Relaxed structures: GaAl5P3As3

One point defect at a time was put into GaAl5P3As3: Al vacancy (site 2 of 5); P-on-As antisite (site 2 of 3); P interstitial. The perfect cell has 48 atoms. Its lattice was held, and the atoms relaxed.

GaAl5P3As3 (P3m1), relaxed in PBEsol (VASP):
{"group": "P3m1", "cell": {"a": 3.939, "c": 19.304}, "sites": [["Al", "1a", 0, 0, 0.0009], ["Al", "1b", "1/3", "2/3", 0.3345], ["Al", "1b", "1/3", "2/3", 0.829], ["Al", "1c", "2/3", "1/3", 0.1627], ["Al", "1c", "2/3", "1/3", 0.667], ["As", "1b", "1/3", "2/3", 0.4616], ["As", "1b", "1/3", "2/3", 0.9563], ["As", "1c", "2/3", "1/3", 0.29], ["Ga", "1a", 0, 0, 0.506], ["P", "1a", 0, 0, 0.1238], ["P", "1a", 0, 0, 0.6283], ["P", "1c", "2/3", "1/3", 0.7901]]}

A neutral Al vacancy (site 2 of 5) in GaAl5P3As3 (P3m1), 48-atom cell, spin-polarized, relaxed in r2SCAN (VASP):
{"group": "P3m1", "cell": {"a": 7.878, "c": 19.304}, "sites": [["Al", "1a", 0, 0, 0.6656], ["Al", "1b", "1/3", "2/3", 0.999], ["Al", "1c", "2/3", "1/3", 0.3309], ["Al", "1c", "2/3", "1/3", 0.8405], ["Al", "3d", 0.1664, 0.3327, 0.8376], ["Al", "3d", 0.1676, 0.3353, 0.3313], ["Al", "3d", 0.3205, 0.1602, 0.0009], ["Al", "3d", 0.5007, 0.0015, 0.6666], ["Al", "3d", 0.5012, 0.0023, 0.1674], ["As", "1a", 0, 0, 0.0569], ["As", "1a", 0, 0, 0.5382], ["As", "1c", "2/3", "1/3", 0.7123], ["As", "3d", 0.1665, 0.3331, 0.7099], ["As", "3d", 0.5009, 0.0017, 0.5394], ["As", "3d", 0.501, 0.002, 0.0412], ["Ga", "1b", "1/3", "2/3", 0.4952], ["Ga", "3d", 0.3336, 0.1668, 0.4925], ["P", "1b", "1/3", "2/3", 0.374], ["P", "1b", "1/3", "2/3", 0.8758], ["P", "1c", "2/3", "1/3", 0.2082], ["P", "3d", 0.1768, 0.3535, 0.2097], ["P", "3d", 0.3311, 0.1656, 0.8773], ["P", "3d", 0.3334, 0.1667, 0.3703]]}

A neutral Al vacancy (site 2 of 5) in GaAl5P3As3 (P3m1), 48-atom cell, spin-polarized, relaxed in PBEsol (VASP):
{"group": "P3m1", "cell": {"a": 7.878, "c": 19.304}, "sites": [["Al", "1a", 0, 0, 0.6652], ["Al", "1b", "1/3", "2/3", 0.9994], ["Al", "1c", "2/3", "1/3", 0.3303], ["Al", "1c", "2/3", "1/3", 0.8425], ["Al", "3d", 0.0013, 0.5007, 0.1696], ["Al", "3d", 0.1662, 0.3323, 0.3285], ["Al", "3d", 0.1664, 0.3327, 0.8383], ["Al", "3d", 0.3213, 0.1606, 0.0032], ["Al", "3d", 0.5008, 0.0015, 0.6662], ["As", "1a", 0, 0, 0.0629], ["As", "1a", 0, 0, 0.5376], ["As", "1c", "2/3", "1/3", 0.7134], ["As", "3d", 0.1664, 0.3329, 0.7103], ["As", "3d", 0.5004, 0.0008, 0.5384], ["As", "3d", 0.5005, 0.001, 0.0427], ["Ga", "1b", "1/3", "2/3", 0.4921], ["Ga", "3d", 0.3335, 0.1668, 0.4917], ["P", "1b", "1/3", "2/3", 0.3701], ["P", "1b", "1/3", "2/3", 0.8761], ["P", "1c", "2/3", "1/3", 0.2078], ["P", "3d", 0.1661, 0.3322, 0.2062], ["P", "3d", 0.3297, 0.1648, 0.879], ["P", "3d", 0.333, 0.1665, 0.3698]]}

A neutral P-on-As antisite (site 2 of 3) in GaAl5P3As3 (P3m1), 48-atom cell, relaxed in r2SCAN (VASP):
{"group": "P3m1", "cell": {"a": 7.878, "c": 19.304}, "sites": [["Al", "1a", 0, 0, 0.1707], ["Al", "1a", 0, 0, 0.662], ["Al", "1b", "1/3", "2/3", 0.9987], ["Al", "1c", "2/3", "1/3", 0.3344], ["Al", "1c", "2/3", "1/3", 0.8369], ["Al", "3d", 0.0004, 0.5002, 0.6658], ["Al", "3d", 0.1662, 0.3325, 0.8365], ["Al", "3d", 0.1666, 0.3332, 0.333], ["Al", "3d", 0.3333, 0.1667, 0.999], ["Al", "3d", 0.5001, 0.0003, 0.1709], ["As", "1a", 0, 0, 0.0435], ["As", "1c", "2/3", "1/3", 0.7098], ["As", "3d", 0, 0.5, 0.0435], ["As", "3d", 0.1657, 0.3313, 0.709], ["As", "3d", 0.5001, 0.0002, 0.5389], ["Ga", "1b", "1/3", "2/3", 0.4947], ["Ga", "3d", 0.3268, 0.1634, 0.4955], ["P", "1a", 0, 0, 0.5383], ["P", "1b", "1/3", "2/3", 0.372], ["P", "1b", "1/3", "2/3", 0.8754], ["P", "1c", "2/3", "1/3", 0.2109], ["P", "3d", 0.1666, 0.3333, 0.21], ["P", "3d", 0.3321, 0.166, 0.3727], ["P", "3d", 0.3333, 0.1667, 0.8761]]}

A neutral P-on-As antisite (site 2 of 3) in GaAl5P3As3 (P3m1), 48-atom cell, relaxed in PBEsol (VASP):
{"group": "P3m1", "cell": {"a": 7.878, "c": 19.304}, "sites": [["Al", "1a", 0, 0, 0.1711], ["Al", "1a", 0, 0, 0.6613], ["Al", "1b", "1/3", "2/3", 0.9985], ["Al", "1c", "2/3", "1/3", 0.3346], ["Al", "1c", "2/3", "1/3", 0.8371], ["Al", "3d", 0.0005, 0.5003, 0.6655], ["Al", "3d", 0.1662, 0.3323, 0.8366], ["Al", "3d", 0.1666, 0.3332, 0.3332], ["Al", "3d", 0.3333, 0.1667, 0.999], ["Al", "3d", 0.5001, 0.0003, 0.1712], ["As", "1a", 0, 0, 0.0438], ["As", "1c", "2/3", "1/3", 0.7098], ["As", "3d", 0.0001, 0.5001, 0.0438], ["As", "3d", 0.1655, 0.331, 0.709], ["As", "3d", 0.5001, 0.0002, 0.5385], ["Ga", "1b", "1/3", "2/3", 0.4943], ["Ga", "3d", 0.3267, 0.1633, 0.4953], ["P", "1a", 0, 0, 0.5377], ["P", "1b", "1/3", "2/3", 0.372], ["P", "1b", "1/3", "2/3", 0.8752], ["P", "1c", "2/3", "1/3", 0.2111], ["P", "3d", 0.1666, 0.3333, 0.2102], ["P", "3d", 0.3321, 0.166, 0.3728], ["P", "3d", 0.3333, 0.1667, 0.8761]]}

A neutral P interstitial in GaAl5P3As3 (P3m1), 48-atom cell, spin-polarized, relaxed in r2SCAN (VASP):
49
Lattice="7.8781 0 0 -3.9391 6.8226 0 0 0 19.3036" pbc="T T T"
As 1.97 5.567 0.675
As 0.043 2.29 0.763
As 3.896 2.29 0.763
As -1.97 5.675 0.826
P 5.909 0.844 2.992
Al 1.97 5.394 3.12
Al 0.014 2.295 3.239
Al 3.925 2.295 3.239
Al -1.97 5.692 3.268
P 1.97 1.131 4.054
P -0.005 4.55 4.054
P 3.944 4.55 4.054
P 5.909 2.012 4.754
Al 1.97 1.131 6.436
Al -0.002 4.513 6.455
Al 3.941 4.513 6.455
Al 5.909 1.124 6.843
P 1.97 3.391 7.194
P -3.9 6.777 7.25
P -0.039 6.777 7.25
P -1.97 3.468 7.363
Ga 1.97 3.405 9.561
Ga -3.925 6.817 9.61
Ga -0.014 6.817 9.61
Ga -1.97 3.484 9.685
As 0.001 2.281 10.435
As 3.938 2.281 10.435
As 1.97 5.678 10.422
As -1.97 5.734 10.513
Al 0.002 2.27 12.874
Al 3.937 2.27 12.874
Al -1.97 5.696 12.917
Al 1.97 5.683 12.867
As 1.97 1.14 13.713
As 5.909 1.133 13.71
As 0 4.546 13.703
As 3.939 4.546 13.703
Al 1.97 1.106 16.138
Al -0.01 4.544 16.142
Al 3.949 4.544 16.142
Al 5.909 1.127 16.161
P 1.97 3.387 16.773
P 5.909 3.404 16.901
P -0.002 6.812 16.904
P 3.941 6.812 16.904
Al 1.97 3.357 19.088
Al 5.909 3.399 19.269
Al 0.003 6.808 19.273
Al 3.936 6.808 19.273

A neutral P interstitial in GaAl5P3As3 (P3m1), 48-atom cell, spin-polarized, relaxed in PBEsol (VASP):
49
Lattice="7.8777 0 0 -3.9389 6.8223 0 0 0 19.3041" pbc="T T T"
As 1.969 5.572 0.693
As 0.051 2.301 0.776
As 3.888 2.301 0.776
As -1.969 5.679 0.835
P 5.908 0.889 2.922
Al 1.969 5.43 3.146
Al 0.035 2.305 3.253
Al 3.904 2.305 3.253
Al -1.969 5.689 3.277
P 1.969 1.126 4.066
P -0.003 4.557 4.065
P 3.942 4.557 4.065
P 5.908 2.068 4.733
Al 1.969 1.121 6.444
Al -0.008 4.488 6.457
Al 3.947 4.488 6.457
Al 5.908 1.094 6.808
P 1.969 3.379 7.203
P -3.897 6.756 7.239
P -0.042 6.756 7.239
P -1.969 3.434 7.356
Ga 1.969 3.397 9.566
Ga -3.929 6.811 9.593
Ga -0.01 6.811 9.593
Ga -1.969 3.474 9.678
As -0.001 2.271 10.429
As 3.94 2.271 10.429
As 1.969 5.673 10.415
As -1.969 5.73 10.494
Al 0.001 2.265 12.872
Al 3.938 2.265 12.872
Al -1.969 5.694 12.904
Al 1.969 5.682 12.865
As 1.969 1.136 13.717
As 5.908 1.13 13.719
As -0.002 4.545 13.704
As 3.941 4.545 13.704
Al 1.969 1.104 16.146
Al -0.016 4.551 16.147
Al 3.954 4.551 16.147
Al 5.908 1.129 16.173
P 1.969 3.393 16.754
P 5.908 3.406 16.911
P -0.001 6.815 16.916
P 3.94 6.815 16.916
Al 1.969 3.369 19.071
Al 5.908 3.401 19.28
Al 0.005 6.817 19.288
Al 3.934 6.817 19.288
